Relaxed structures: Bi2Sb4Se9

In Bi2Sb4Se9, every Sb atom was replaced by Y or In. Each began in the structure of Bi2Sb4Se9, and the atoms and the lattice relaxed within its symmetry.

Bi2Sb4Se9 (P-1), relaxed in r2SCAN+D3(BJ) (VASP):
{"group": "P-1", "cell": {"a": 7.044, "b": 7.045, "c": 9.978, "alpha": 76.4, "beta": 83.25, "gamma": 60.02}, "sites": [["Bi", "2i", 0.3341, 0.7299, 0.8076], ["Sb", "2i", 0.0007, 0.6011, 0.1973], ["Sb", "2i", 0.3334, 0.9338, 0.1962], ["Se", "1a", 0, 0, 0], ["Se", "2i", 0.0155, 0.214, 0.3543], ["Se", "2i", 0.3192, 0.5642, 0.3546], ["Se", "2i", 0.3338, 0.3358, 0], ["Se", "2i", 0.3346, 0.1323, 0.6456]]}

Y4Bi2Se9 (P-1), relaxed in rev-vdW-DF2 (VASP):
{"group": "P-1", "cell": {"a": 7.136, "b": 7.166, "c": 9.973, "alpha": 96.83, "beta": 97.02, "gamma": 119.86}, "sites": [["Bi", "2i", 0.2612, 0.9296, 0.7885], ["Se", "1a", 0, 0, 0], ["Se", "2i", 0.1256, 0.4577, 0.3455], ["Se", "2i", 0.217, 0.2277, 0.6546], ["Se", "2i", 0.3227, 0.6454, 0], ["Se", "2i", 0.4386, 0.115, 0.3458], ["Y", "2i", 0.0645, 0.7301, 0.1868], ["Y", "2i", 0.3967, 0.3943, 0.1869]]}

In4Bi2Se9 (P-1), relaxed in rev-vdW-DF2 (VASP):
{"group": "P-1", "cell": {"a": 7.018, "b": 7.023, "c": 9.749, "alpha": 75.34, "beta": 83.73, "gamma": 60.12}, "sites": [["Bi", "2i", 0.3341, 0.7329, 0.802], ["In", "2i", 0.0036, 0.3983, 0.8006], ["In", "2i", 0.3308, 0.9365, 0.1984], ["Se", "1a", 0, 0, 0], ["Se", "2i", 0.0096, 0.212, 0.3521], ["Se", "2i", 0.3143, 0.3151, 0.9997], ["Se", "2i", 0.3228, 0.5603, 0.3493], ["Se", "2i", 0.3319, 0.1281, 0.6474]]}

Y4Bi2Se9 (P-1), held on the lattice of Bi2Sb4Se9, relaxed in r2SCAN+D3(BJ) (VASP):
{"group": "P-1", "cell": {"a": 7.043, "b": 7.044, "c": 9.979, "alpha": 76.4, "beta": 83.25, "gamma": 60.02}, "sites": [["Bi", "2i", 0.3318, 0.7392, 0.7867], ["Se", "1a", 0, 0, 0], ["Se", "2i", 0.0094, 0.2168, 0.3467], ["Se", "2i", 0.3231, 0.3231, 0], ["Se", "2i", 0.3246, 0.5599, 0.3473], ["Se", "2i", 0.3325, 0.1248, 0.6532], ["Y", "2i", 0.0022, 0.6034, 0.1873], ["Y", "2i", 0.3342, 0.9355, 0.187]]}

Y4Bi2Se9 (P-1), held on the lattice of Bi2Sb4Se9, relaxed in rev-vdW-DF2 (VASP):
{"group": "P-1", "cell": {"a": 7.101, "b": 7.101, "c": 9.833, "alpha": 83.11, "beta": 76.11, "gamma": 60.02}, "sites": [["Bi", "2i", 0.2609, 0.6677, 0.2145], ["Se", "1a", 0, 0, 0], ["Se", "2i", 0.1281, 0.3327, 0.6492], ["Se", "2i", 0.2157, 0.0116, 0.3507], ["Se", "2i", 0.3238, 0.3238, 0], ["Se", "2i", 0.4389, 0.6778, 0.6487], ["Y", "2i", 0.0647, 0.666, 0.8115], ["Y", "2i", 0.3969, 0.9981, 0.8112]]}
